Relaxed structures: In4GaAl3N8

In In4GaAl3N8, every Ga atom was replaced by B, Sc or Y. Each began in the structure of In4GaAl3N8, and the atoms and the lattice relaxed within its symmetry.

In4GaAl3N8 (Cm), relaxed in SCAN (VASP):
{"group": "Cm", "cell": {"a": 22.347, "b": 3.312, "c": 5.791, "beta": 104.67}, "sites": [["Al", "2a", 0.2554, 0, 0.5891], ["Al", "2a", 0.3764, 0.5, 0.5456], ["Al", "2a", 0.4943, 0.5, 0.3332], ["Ga", "2a", 0.4959, 0, 0.8205], ["In", "2a", 0.1215, 0.5, 0.2949], ["In", "2a", 0.1228, 0, 0.7774], ["In", "2a", 0.2517, 0.5, 0.0948], ["In", "2a", 0.3781, 0, 0.0423], ["N", "2a", 0.0191, 0.5, 0.194], ["N", "2a", 0.0228, 0, 0.6778], ["N", "2a", 0.1539, 0.5, 0.9898], ["N", "2a", 0.1672, 0, 0.4928], ["N", "2a", 0.2802, 0, 0.9216], ["N", "2a", 0.2871, 0.5, 0.4815], ["N", "2a", 0.4055, 0, 0.7116], ["N", "2a", 0.4081, 0.5, 0.2731]]}

In4YAl3N8 (Cm), relaxed in SCAN (VASP):
{"group": "Cm", "cell": {"a": 22.35, "b": 3.383, "c": 5.979, "beta": 104.49}, "sites": [["Al", "2a", 0.2562, 0, 0.5875], ["Al", "2a", 0.372, 0.5, 0.5353], ["Al", "2a", 0.4962, 0.5, 0.3391], ["In", "2a", 0.1227, 0.5, 0.3089], ["In", "2a", 0.129, 0, 0.7822], ["In", "2a", 0.2507, 0.5, 0.0939], ["In", "2a", 0.3765, 0, 0.0406], ["N", "2a", 0.0209, 0.5, 0.2227], ["N", "2a", 0.0303, 0, 0.6552], ["N", "2a", 0.1511, 0.5, 0.9966], ["N", "2a", 0.1683, 0, 0.4942], ["N", "2a", 0.2775, 0, 0.9178], ["N", "2a", 0.2836, 0.5, 0.4715], ["N", "2a", 0.397, 0, 0.698], ["N", "2a", 0.4073, 0.5, 0.2701], ["Y", "2a", 0.0006, 0.5, 0.8263]]}
